Computed properties of ZrCuIn (P63mc)

This crystal was built from HfCuSn (P63mc) by replacing Sn by In, then replacing Hf by Zr.

r2SCAN: meta-GGA DFT (our DFT code), gave the structure
HSE06: hybrid DFT (our DFT code), relaxed for itself
PBEsol: plane-wave DFT (our DFT code), relaxed for itself
SevenNet-l3i5: machine-learned potential, relaxed for itself

Computing times, on virtual CPUs of a shared AMD EPYC server
Method | k-points | One run
r2SCAN (our DFT code) | 10×10×6 | 66 s on 1 CPU
PBEsol (our DFT code) | 10×10×6 | 44 s on 1 CPU
r2SCAN+SOC (our DFT code) | 10×10×6 | 2 min on 1 CPU
mBEEF (VASP) | 10×10×6 | not given
HSEsol (our DFT code) | 8×8×5 | 77 s on 4 CPUs
HSE06 (our DFT code) | 8×8×5 | 85 s on 4 CPUs
SevenNet-l3i5 | n/a | under 1 s on 1 CPU
One run is the wall time to compute the 6-atom cell from scratch, at fixed geometry with those k-points, plus any analysis of its bands, orbitals and charges, which differs between methods.

HSE06 tends to make a metal's bands too wide and its moments too large, so a GGA is often nearer to measurement. The density of states is a broadened average over interpolated bands, and can be 20% or more from the value at the Fermi level itself.

Formation energy (eV/atom): r2SCAN gives −0.320, HSE06 gives −0.305, PBEsol gives −0.279, SevenNet-l3i5 gives −0.265
Volume per atom (Å³): r2SCAN gives 19.00, HSE06 gives 19.06, PBEsol gives 18.47, SevenNet-l3i5 gives 18.96
Bulk modulus (GPa): HSE06 gives 107, PBEsol gives 114, SevenNet-l3i5 gives 101
Density of states at E_F (states/eV per atom): r2SCAN gives 0.27, HSE06 gives 0.21, PBEsol gives 0.32
Shear modulus (GPa): HSE06 gives 67, PBEsol gives 65, SevenNet-l3i5 gives 24
Debye temperature from elasticity (K): HSE06 gives 360, PBEsol gives 355, SevenNet-l3i5 gives 219

It has no band gap in r2SCAN, and the states at the Fermi level are mainly Zr d. It has none in HSEsol or HSE06 either.

At 0 K, r2SCAN finds no imaginary vibration at the zone centre.

The crystal is hexagonal (P63mc). Its primitive cell in extended XYZ format, in Å:
6
Lattice="3.8198 0 -2.2054 -3.8198 0 -2.2054 0 6.7679 0" pbc="T T T"
Cu -1.273 1.172 -2.205
Cu 1.273 4.556 -2.205
In -1.273 5.17 -2.205
In 1.273 1.786 -2.205
Zr 0 6.767 0
Zr 0 3.383 0